Relaxed structures: RuNiSi2

Films of RuNiSi2 with (100) faces were cut to different thicknesses. Each has the bulk's composition, and bare surfaces. The in-plane lattice was held at the bulk's, and all atoms relaxed.

The (100) surface of RuNiSi2 (P21), 4.6 Å film, relaxed in r2SCAN (VASP):
8
Lattice="4.5681 0 0 0 4.6128 0 0 0 16.7112" pbc="T T F"
Si 1.409 1.623 6.685
Ru 0.686 3.962 6.806
Si 3.645 0.712 7.736
Ni 2.939 2.929 7.815
Ni 1.628 0.622 8.896
Si 0.922 3.018 8.976
Ru 3.88 1.655 9.905
Si 3.158 3.929 10.026

The (100) surface of RuNiSi2 (P21), 9.1 Å film, relaxed in r2SCAN (VASP):
16
Lattice="4.5681 0 0 0 4.6128 0 0 0 21.2706" pbc="T T F"
Si 1.446 1.679 6.606
Ru 0.74 4.02 6.712
Si 3.709 0.707 7.782
Ni 2.917 2.97 7.934
Ni 1.666 0.616 8.844
Si 0.725 3.023 8.787
Ru 3.89 1.591 10.059
Si 2.986 3.847 10.23
Si 1.578 1.54 11.041
Ru 0.675 3.897 11.212
Ni 2.899 2.922 12.426
Si 3.839 0.716 12.484
Ni 1.648 0.663 13.337
Si 0.856 3.013 13.489
Ru 3.824 1.713 14.559
Si 3.119 3.985 14.664

The (100) surface of RuNiSi2 (P21), 13.7 Å film, relaxed in r2SCAN (VASP):
24
Lattice="4.5681 0 0 0 4.6128 0 0 0 25.8299" pbc="T T F"
Si 1.435 1.686 6.625
Ru 0.73 4.026 6.714
Si 3.7 0.716 7.787
Ni 2.911 2.982 7.927
Si 0.719 3.039 8.789
Ni 1.656 0.623 8.855
Ru 3.888 1.603 10.06
Si 2.992 3.855 10.225
Si 1.594 1.563 11.052
Ru 0.689 3.92 11.193
Si 3.789 0.7 12.455
Ni 2.933 2.965 12.468
Ni 1.63 0.659 13.362
Si 0.774 3.006 13.375
Ru 3.874 1.614 14.637
Si 2.969 3.869 14.778
Si 1.571 1.548 15.605
Ru 0.676 3.91 15.77
Si 3.844 0.732 17.041
Ni 2.907 2.929 16.975
Ni 1.652 0.676 17.903
Si 0.863 3.022 18.042
Ru 3.833 1.72 19.116
Si 3.128 3.992 19.205
